Sc2Co2Zn (Immm)

The starting structure is a calculated one, made by putting other elements into a structure from the Materials Project or the Crystallography Open Database and relaxing it with the learned potential PET-OMat.

Structure relaxed by r2SCAN in the program VASP. Also run on that structure: PBEsol+SOC (VASP). Relaxed separately: PBEsol (VASP) and the machine-learned potential PET-OMat-S.

Computing times, on virtual CPUs of a shared AMD EPYC server
Method | k-points | One run
r2SCAN (VASP) | 11×11×11 | not given
PBEsol (VASP) | 11×11×11 | not given
PBEsol+SOC (VASP) | 11×11×11 | not given
SCAN (VASP) | 11×11×11 | not given
PET-OMat-S | n/a | under 1 s on 1 CPU
PBEsol+DMFT (w2dynamics) | 10×10×10 | 11 min on 8 CPUs
One run is the wall time to compute the 5-atom cell from scratch, at fixed geometry with those k-points, plus any analysis of its bands, orbitals and charges, which differs between methods. DMFT's k-points and times are for primitive cells, which can have fewer atoms, and one run covers its bands and all the iterations of its loop.

The properties listed below are for a state with no moment on Co. The density of states is a broadened average over interpolated bands, and can be 20% or more from the value at the Fermi level itself.

data_Sc2Co2Zn
_symmetry_space_group_name_H-M 'Immm'
_symmetry_Int_Tables_number 71
_cell_length_a 3.964
_cell_length_b 5.202
_cell_length_c 7.502
_cell_angle_alpha 90
_cell_angle_beta 90
_cell_angle_gamma 90
loop_
_atom_site_label
_atom_site_fract_x
_atom_site_fract_y
_atom_site_fract_z
Sc1 0 0 0.2895
Co1 0 0.2887 0
Zn1 0.5 0 0

Property | r2SCAN | PBEsol | PBEsol+SOC | PET-OMat-S
Formation energy (eV/atom) | −0.265 | −0.370 | n/a | −0.365
Volume per atom (Å³) | 15.47 | 15.09 | n/a | 15.76
Bulk modulus (GPa) | n/a | n/a | n/a | 111
Density of states at E_F (states/eV per atom) | 0.66 | 0.76 | 0.74 | n/a

It has no band gap in r2SCAN, and the states at the Fermi level are mainly Co d and Sc d. Dynamical mean-field theory (PBEsol+DMFT in w2dynamics; U = 7.3 eV and J = 0.88 eV on Co d) describes the paramagnet at 600 K. Such results depend on U and J. The paramagnet is a Fermi liquid. It has a mass enhancement of 1.3 and no large unscreened d moment.

At 0 K, PET-OMat-S finds no imaginary vibration in a supercell of 40 atoms.